Relaxed structures: Sr2TiSnO6

Shear strain was applied to Sr2TiSnO6 between [110] and [001]. The strain is the decrease of the right angle between them, in hundredths of a radian. Indices refer to the conventional cell of the ordered crystal (P4/mmm). On the cubic axes of the simpler crystal in which Ti and Sn aren't told apart, [001] is of the type <100> and [110] is of the type <100>. Only the atoms relaxed in the strained cells.

Sr2TiSnO6 (P4/mmm), +2.25% shear strain between [110] and [001], relaxed in PBE (VASP):
{"group": "C2/m", "cell": {"a": 8.043, "b": 8.043, "c": 4.042, "beta": 91.29}, "sites": [["O", "2a", 0, 0, 0], ["O", "2b", 0, 0.5, 0], ["O", "4h", 0, 0.2564, 0.5], ["O", "4i", 0.2436, 0.5, 0.5016], ["Sn", "2c", 0, 0, 0.5], ["Sr", "4e", 0.25, 0.25, 0], ["Ti", "2d", 0, 0.5, 0.5]]}

Sr2TiSnO6 (P4/mmm), +4.5% shear strain between [110] and [001], relaxed in PBE (VASP):
{"group": "C2/m", "cell": {"a": 8.045, "b": 8.043, "c": 4.043, "beta": 92.58}, "sites": [["O", "2a", 0, 0, 0], ["O", "2b", 0, 0.5, 0], ["O", "4h", 0, 0.2564, 0.5], ["O", "4i", 0.2436, 0.5, 0.5032], ["Sn", "2c", 0, 0, 0.5], ["Sr", "4e", 0.25, 0.25, 0], ["Ti", "2d", 0, 0.5, 0.5]]}

Sr2TiSnO6 (P4/mmm), +6.75% shear strain between [110] and [001], relaxed in PBE (VASP):
{"group": "C2/m", "cell": {"a": 8.048, "b": 8.043, "c": 4.044, "beta": 93.87}, "sites": [["O", "2a", 0, 0, 0], ["O", "2b", 0, 0.5, 0], ["O", "4h", 0, 0.2563, 0.5], ["O", "4i", 0.2435, 0.5, 0.5048], ["Sn", "2c", 0, 0, 0.5], ["Sr", "4e", 0.25, 0.25, 0], ["Ti", "2d", 0, 0.5, 0.5]]}
